Relaxed structures: Ga3AlO6

Biaxial strain was applied to Ga3AlO6 in the (100) plane. Positive strain is tensile. Indices refer to the conventional cell of the ordered crystal (Cm). The atoms and the rest of the lattice relaxed, so that the only stress is the imposed one.

Ga3AlO6 (Cm), -0.5% biaxial strain in the (100) plane, relaxed in PBE (VASP):
{"group": "Cm", "cell": {"a": 12.368, "b": 3.025, "c": 5.809, "beta": 103.78}, "sites": [["Al", "2a", 0.1592, 0.5, 0.3151], ["Ga", "2a", 0.0927, 0, 0.7978], ["Ga", "2a", 0.3407, 0, 0.6833], ["Ga", "2a", 0.4127, 0.5, 0.2077], ["O", "2a", 0.0021, 0.5, 0.2594], ["O", "2a", 0.0032, 0.5, 0.7421], ["O", "2a", 0.1619, 0, 0.1177], ["O", "2a", 0.1718, 0, 0.5555], ["O", "2a", 0.3221, 0.5, 0.4286], ["O", "2a", 0.3337, 0.5, 0.8929]]}

Ga3AlO6 (Cm), +0.5% biaxial strain in the (100) plane, relaxed in PBE (VASP):
{"group": "Cm", "cell": {"a": 12.251, "b": 3.055, "c": 5.868, "beta": 104.19}, "sites": [["Al", "2a", 0.1588, 0.5, 0.315], ["Ga", "2a", 0.0941, 0, 0.7993], ["Ga", "2a", 0.3411, 0, 0.6833], ["Ga", "2a", 0.4113, 0.5, 0.2062], ["O", "2a", 0.0006, 0.5, 0.2585], ["O", "2a", 0.0048, 0.5, 0.7431], ["O", "2a", 0.1617, 0, 0.1195], ["O", "2a", 0.1715, 0, 0.555], ["O", "2a", 0.3224, 0.5, 0.4293], ["O", "2a", 0.3336, 0.5, 0.8907]]}

Ga3AlO6 (Cm), +1% biaxial strain in the (100) plane, relaxed in PBE (VASP):
{"group": "Cm", "cell": {"a": 12.193, "b": 3.07, "c": 5.897, "beta": 104.4}, "sites": [["Al", "2a", 0.1586, 0.5, 0.3148], ["Ga", "2a", 0.0949, 0, 0.8001], ["Ga", "2a", 0.3413, 0, 0.6834], ["Ga", "2a", 0.4107, 0.5, 0.2055], ["O", "2a", 0.0056, 0.5, 0.7436], ["O", "2a", 0.1617, 0, 0.1203], ["O", "2a", 0.1713, 0, 0.5548], ["O", "2a", 0.3226, 0.5, 0.4297], ["O", "2a", 0.3336, 0.5, 0.8898], ["O", "2a", 0.4999, 0, 0.258]]}

Ga3AlO6 (Cm), +1% biaxial strain in the (100) plane, other dimensions held, relaxed in PBE (VASP):
{"group": "Cm", "cell": {"a": 12.317, "b": 3.07, "c": 5.897, "beta": 104.12}, "sites": [["Al", "2a", 0.1585, 0.5, 0.3149], ["Ga", "2a", 0.0936, 0, 0.7993], ["Ga", "2a", 0.3412, 0, 0.6831], ["Ga", "2a", 0.4117, 0.5, 0.2063], ["O", "2a", 0.0004, 0.5, 0.2594], ["O", "2a", 0.0049, 0.5, 0.7426], ["O", "2a", 0.1604, 0, 0.1195], ["O", "2a", 0.1719, 0, 0.5563], ["O", "2a", 0.322, 0.5, 0.4281], ["O", "2a", 0.3353, 0.5, 0.8906]]}
